Relaxed structures: Hf2TiSiO8

Hydrostatic pressure was applied to Hf2TiSiO8. The atoms and the lattice relaxed at each pressure.

Hf2TiSiO8 (P2/m), unstable to distortion according to a learned potential, relaxed in PBEsol (GPAW):
{"group": "P2/m", "cell": {"a": 4.623, "b": 3.037, "c": 9.278, "beta": 91.17}, "sites": [["Hf", "2m", 0.0037, 0, 0.2606], ["O", "2m", 0.3106, 0, 0.0947], ["O", "2m", 0.3208, 0, 0.5876], ["O", "2n", 0.2, 0.5, 0.8457], ["O", "2n", 0.2293, 0.5, 0.3655], ["Si", "1h", 0.5, 0.5, 0.5], ["Ti", "1e", 0.5, 0.5, 0]]}

Hf2TiSiO8 (P2/m), unstable to distortion according to a learned potential, relaxed in MS-B86bl (VASP):
{"group": "P2/m", "cell": {"a": 4.638, "b": 3.046, "c": 9.304, "beta": 91.34}, "sites": [["Hf", "2m", 0.0035, 0, 0.2618], ["O", "2m", 0.3105, 0, 0.0955], ["O", "2m", 0.3201, 0, 0.5874], ["O", "2n", 0.196, 0.5, 0.8441], ["O", "2n", 0.2299, 0.5, 0.3656], ["Si", "1h", 0.5, 0.5, 0.5], ["Ti", "1e", 0.5, 0.5, 0]]}

Hf2TiSiO8 (P2/m), at 3 GPa, relaxed in r2SCAN (VASP):
{"group": "P2/m", "cell": {"a": 4.581, "b": 3.026, "c": 9.203, "beta": 91.32}, "sites": [["Hf", "2m", 0.0041, 0, 0.2614], ["O", "2m", 0.3092, 0, 0.0954], ["O", "2m", 0.3201, 0, 0.5873], ["O", "2n", 0.1989, 0.5, 0.8446], ["O", "2n", 0.2305, 0.5, 0.3659], ["Si", "1h", 0.5, 0.5, 0.5], ["Ti", "1e", 0.5, 0.5, 0]]}

Hf2TiSiO8 (P2/m), at 3 GPa, relaxed in PBEsol (GPAW):
{"group": "P2/m", "cell": {"a": 4.601, "b": 3.028, "c": 9.237, "beta": 91.13}, "sites": [["Hf", "2m", 0.0037, 0, 0.2605], ["O", "2m", 0.3097, 0, 0.0946], ["O", "2m", 0.3209, 0, 0.5876], ["O", "2n", 0.201, 0.5, 0.8458], ["O", "2n", 0.2294, 0.5, 0.3655], ["Si", "1h", 0.5, 0.5, 0.5], ["Ti", "1e", 0.5, 0.5, 0]]}

Hf2TiSiO8 (P2/m), at 3 GPa, relaxed in MS-B86bl (VASP):
{"group": "P2/m", "cell": {"a": 4.616, "b": 3.036, "c": 9.26, "beta": 91.31}, "sites": [["Hf", "2m", 0.0036, 0, 0.2616], ["O", "2m", 0.3098, 0, 0.0956], ["O", "2m", 0.3203, 0, 0.5875], ["O", "2n", 0.1971, 0.5, 0.8444], ["O", "2n", 0.2299, 0.5, 0.3656], ["Si", "1h", 0.5, 0.5, 0.5], ["Ti", "1e", 0.5, 0.5, 0]]}

Hf2TiSiO8 (P2/m), at 6 GPa, relaxed in r2SCAN (VASP):
{"group": "P2/m", "cell": {"a": 4.561, "b": 3.017, "c": 9.168, "beta": 91.29}, "sites": [["Hf", "2m", 0.0041, 0, 0.2614], ["O", "2m", 0.3081, 0, 0.0951], ["O", "2m", 0.32, 0, 0.5872], ["O", "2n", 0.2002, 0.5, 0.8445], ["O", "2n", 0.2308, 0.5, 0.3658], ["Si", "1h", 0.5, 0.5, 0.5], ["Ti", "1e", 0.5, 0.5, 0]]}

Hf2TiSiO8 (P2/m), at 6 GPa, relaxed in PBEsol (GPAW):
{"group": "P2/m", "cell": {"a": 4.58, "b": 3.019, "c": 9.2, "beta": 91.1}, "sites": [["Hf", "2m", 0.0038, 0, 0.2604], ["O", "2m", 0.3084, 0, 0.0943], ["O", "2m", 0.3208, 0, 0.5875], ["O", "2n", 0.2026, 0.5, 0.8457], ["O", "2n", 0.2297, 0.5, 0.3654], ["Si", "1h", 0.5, 0.5, 0.5], ["Ti", "1e", 0.5, 0.5, 0]]}

Hf2TiSiO8 (P2/m), at 6 GPa, relaxed in MS-B86bl (VASP):
{"group": "P2/m", "cell": {"a": 4.594, "b": 3.027, "c": 9.219, "beta": 91.27}, "sites": [["Hf", "2m", 0.0036, 0, 0.2615], ["O", "2m", 0.3088, 0, 0.0954], ["O", "2m", 0.3203, 0, 0.5875], ["O", "2n", 0.1984, 0.5, 0.8445], ["O", "2n", 0.2301, 0.5, 0.3656], ["Si", "1h", 0.5, 0.5, 0.5], ["Ti", "1e", 0.5, 0.5, 0]]}

Hf2TiSiO8 (P2/m), at 9 GPa, relaxed in r2SCAN (VASP):
{"group": "P2/m", "cell": {"a": 4.541, "b": 3.008, "c": 9.136, "beta": 91.26}, "sites": [["Hf", "2m", 0.0042, 0, 0.2613], ["O", "2m", 0.3066, 0, 0.0947], ["O", "2m", 0.3196, 0, 0.5869], ["O", "2n", 0.2019, 0.5, 0.8442], ["O", "2n", 0.2314, 0.5, 0.3655], ["Si", "1h", 0.5, 0.5, 0.5], ["Ti", "1e", 0.5, 0.5, 0]]}

Hf2TiSiO8 (P2/m), at 9 GPa, relaxed in PBEsol (GPAW):
{"group": "P2/m", "cell": {"a": 4.558, "b": 3.01, "c": 9.169, "beta": 91.06}, "sites": [["Hf", "2m", 0.0038, 0, 0.2603], ["O", "2m", 0.3066, 0, 0.0936], ["O", "2m", 0.3202, 0, 0.5871], ["O", "2n", 0.2046, 0.5, 0.8453], ["O", "2n", 0.2304, 0.5, 0.3651], ["Si", "1h", 0.5, 0.5, 0.5], ["Ti", "1e", 0.5, 0.5, 0]]}

Hf2TiSiO8 (P2/m), at 9 GPa, relaxed in MS-B86bl (VASP):
{"group": "P2/m", "cell": {"a": 4.574, "b": 3.018, "c": 9.183, "beta": 91.24}, "sites": [["Hf", "2m", 0.0037, 0, 0.2614], ["O", "2m", 0.3075, 0, 0.0951], ["O", "2m", 0.3201, 0, 0.5873], ["O", "2n", 0.1999, 0.5, 0.8444], ["O", "2n", 0.2304, 0.5, 0.3654], ["Si", "1h", 0.5, 0.5, 0.5], ["Ti", "1e", 0.5, 0.5, 0]]}
